Relaxed structures: YSc4N5

Films of YSc4N5 were cut with (100) or (110) faces. Each has the bulk's composition, and bare surfaces. Indices refer to the conventional cell of the ordered crystal (C2/m). On the cubic axes of the simpler crystal in which Sc and Y aren't told apart, (100) is of the type {211} and (110) is of the type {321}. The in-plane lattice was held at the bulk's, and all atoms relaxed.

The (100) surface of YSc4N5 (C2/m), 9.3 Å film, relaxed in PBEsol (VASP):
20
Lattice="3.2198 0 0 0 7.9003 0 0 0 21.4551" pbc="T T F"
Sc 1.61 0.13 6.81
N 1.61 3.531 6.812
N 0 6.931 7.345
Sc 0 2.668 7.648
Y 1.61 5.219 8.147
N 1.61 1.206 8.509
Sc 0 0.031 9.41
N 0 3.953 9.359
N 1.61 6.578 10.281
Sc 1.61 2.643 10.364
Sc 0 5.273 11.091
N 0 1.338 11.174
Sc 1.61 7.885 12.045
N 1.61 3.963 12.096
N 0 6.71 12.946
Y 0 2.697 13.308
Sc 1.61 5.248 13.807
N 1.61 0.985 14.11
N 0 4.385 14.643
Sc 0 7.786 14.646

The (110) surface of YSc4N5 (C2/m), 9.1 Å film, relaxed in PBEsol (VASP):
30
Lattice="5.5779 0 0 -1.8555 6.9684 0 0 0 21.5095" pbc="T T F"
Sc 0.935 2.737 6.735
N 2.621 6.288 6.678
Sc 3.795 1.057 7.348
N 0.089 4.352 7.332
Y -0.956 6.332 7.513
N 2.672 2.893 7.718
Sc 1.897 5.075 8.218
N 0.02 1.582 8.263
N 2.855 0.076 8.931
Sc 4.638 3.499 8.954
N 3.687 5.43 9.489
Sc 1.856 2.009 9.563
Sc 4.667 0.53 10.222
N 0.969 3.933 10.217
N 3.72 2.491 10.755
Y 0.003 5.976 10.755
N 0.893 1.05 11.293
Sc 2.772 4.453 11.288
Sc 0.005 2.974 11.946
N 1.897 6.521 12.021
Sc 2.801 1.483 12.555
N -0.993 4.907 12.579
N 1.841 3.401 13.246
Sc 3.687 6.876 13.292
N 4.767 2.089 13.792
Y 0.962 5.619 13.996
N 1.773 0.631 14.178
Sc 3.644 3.926 14.161
Sc 0.926 2.246 14.774
N 2.963 5.663 14.832
